Cd3Zn3S4Te2 (P3m1)

The starting structure is that of ZnS (P6_3mc), with 1/3 of the S replaced by Te and 1/2 of the Zn replaced by Cd in one ordered arrangement.

We optimised the atoms and lattice with plane-wave r2SCAN in our DFT code, keeping the symmetry. For comparison we relaxed it with the hybrid HSE06 (our DFT code).

Computing times, on virtual CPUs of a shared AMD EPYC server
Method | k-points | One run
r2SCAN (our DFT code) | 7×7×1 | 46 s on 1 CPU
TASK (GPAW) | 7×7×1 | not given
OFR2 (VASP) | 7×7×1 | not given
B3PW91 (VASP) | 4×4×1 | not given
HSE06 (our DFT code) | 4×4×1 | 1.7 min on 1 CPU
HSE06 (VASP) | 4×4×1 | not given
One run is the wall time to compute the 12-atom cell from scratch, at fixed geometry with those k-points, plus any analysis of its bands, orbitals and charges, which differs between methods. Semilocal runs correct the energies, forces and stresses of HSE06 (our DFT code) and HSE06 (VASP) for a coarse k-mesh, and a single run's time leaves them out.

Spin-orbit coupling is left out of the properties listed below, though the crystal holds Te. The formation energy's elemental references include the S8 molecule. For the thermal conductivity, force constants were fitted to randomly displaced supercells, with k-meshes of their own, for the phonons' Boltzmann equation with three-phonon, four-phonon and isotope scattering. The crystal is perfect, ordered and at its 0 K volume, and conduction and scattering by electrons are left out. With r2SCAN or PBEsol, half of about 90 measured crystals came within a fifth and nine in ten within a factor of 2, not counting the softest and most anharmonic, for which no value is given. A random alloy can conduct several times less than an ordered one, and tens of times less if its masses differ widely. A learned potential lacks long-range dipole forces, and is typically 10 to 25% from DFT. The HSE06 k-mesh is coarse, which can put its gap about 0.1 eV off.

The crystal is trigonal, P3m1 (No. 156), with a = 4.159 Å, c = 20.341 Å. Its sites are S 1b (1/3, 2/3, 0.9544), 1c (2/3, 1/3, 0.4443), 1c (2/3, 1/3, 0.7879), 1b (1/3, 2/3, 0.2993); Zn 1c (2/3, 1/3, 0.3300), 1c (2/3, 1/3, 0.6740), 1b (1/3, 2/3, 0.1851); Cd 1b (1/3, 2/3, 0.8296), 1a (0, 0, 0.4866), 1a (0, 0, 0.9974); Te 1a (0, 0, 0.6253), 1a (0, 0, 0.1360).

Band gap (eV): r2SCAN gives 0.87, HSE06 gives 1.31
Formation energy (eV/atom): r2SCAN gives −0.747, HSE06 gives −0.743
Volume per atom (Å³): r2SCAN gives 25.39, HSE06 gives 25.64
Mean lattice thermal conductivity at 300 K (W/(m K)): r2SCAN gives 5.97

In r2SCAN the gap is direct; the valence edge is mainly Te p; the conduction edge is mainly Cd s, Zn s and S s. Local-orbital PBEsol in the program CP2K disagrees on the band gap, giving 0.23 eV. PBEsol+D3(BJ) in the program GPAW disagrees on the band gap, giving 0.32 eV.

At 0 K, r2SCAN finds no imaginary vibration at the zone centre.